Relaxed structures: Pd4Au3In2

Films of Pd4Au3In2 were cut with (001) or (100) faces. Each has the bulk's composition, and bare surfaces. Indices refer to the conventional cell of the ordered crystal (C2/m). The in-plane lattice was held at the bulk's, and all atoms relaxed.

Pd4Au3In2 (C2/m), relaxed in OFR2 (VASP):
{"group": "C2/m", "cell": {"a": 8.509, "b": 4.176, "c": 8.535, "beta": 101.44}, "sites": [["Au", "2a", 0, 0, 0], ["Au", "4i", 0.1623, 0.5, 0.5534], ["In", "4i", 0.1693, 0.5, 0.2193], ["Pd", "4i", 0.0013, 0, 0.327], ["Pd", "4i", 0.1676, 0.5, 0.8895]]}

The (001) surface of Pd4Au3In2 (C2/m), 8.3 Å film, relaxed in r2SCAN (our DFT code):
9
Lattice="4.7449 -0.004 0 -1.8784 3.7851 0 0 0 20.4547" pbc="T T F"
Au -0.418 2.151 6.634
Pd 1.982 3.342 7.516
In 1.481 0.735 8.316
Pd -0.93 1.897 9.349
Au 1.44 3.073 10.227
Pd 0.942 0.468 11.106
In 3.276 1.626 12.139
Pd 0.897 2.804 12.939
Au 0.43 0.214 13.821

The (001) surface of Pd4Au3In2 (C2/m), 8.3 Å film, relaxed in PBEsol (our DFT code):
9
Lattice="4.7147 -0.0001 0 -1.8634 3.7549 0 0 0 20.4547" pbc="T T F"
Au -0.417 2.133 6.677
Pd 1.976 3.32 7.535
In 1.477 0.733 8.326
Pd -0.923 1.882 9.365
Au 1.433 3.051 10.227
Pd 0.938 0.465 11.089
In 3.252 1.614 12.128
Pd 0.89 2.781 12.92
Au 0.431 0.214 13.778

The (100) surface of Pd4Au3In2 (C2/m), 8.3 Å film, relaxed in r2SCAN (our DFT code):
18
Lattice="4.2256 0 0 0 8.5755 0 0 0 19.96" pbc="T T F"
Au 0 3.422 6.561
In 0 6.335 6.55
Pd 0 0.62 6.716
Pd 2.113 4.989 7.771
Au 2.113 7.799 7.758
Pd 2.113 2.097 7.899
Au 0 3.755 9.268
Pd 0 6.625 9.34
In 0 0.869 9.37
In 2.113 5.322 10.59
Pd 2.113 8.141 10.62
Au 2.113 2.436 10.692
Pd 0 4.094 12.061
Pd 0 1.202 12.189
Au 0 6.967 12.202
Pd 2.113 5.57 13.244
Au 2.113 2.769 13.399
In 2.113 8.431 13.41

The (100) surface of Pd4Au3In2 (C2/m), 8.3 Å film, relaxed in PBEsol (our DFT code):
18
Lattice="4.1919 0 0 0 8.4938 0 0 0 19.96" pbc="T T F"
Au 0 3.457 6.586
In 0 6.338 6.556
Pd 0 0.685 6.741
Pd 2.096 4.984 7.784
Au 2.096 7.782 7.782
Pd 2.096 2.142 7.898
Au 0 3.731 9.277
Pd 0 6.571 9.328
In 0 0.865 9.382
In 2.096 5.266 10.578
Pd 2.096 8.054 10.632
Au 2.096 2.4 10.683
Pd 0 3.99 12.062
Pd 0 1.147 12.176
Au 0 6.843 12.178
Pd 2.096 5.446 13.219
Au 2.096 2.675 13.374
In 2.096 8.288 13.404
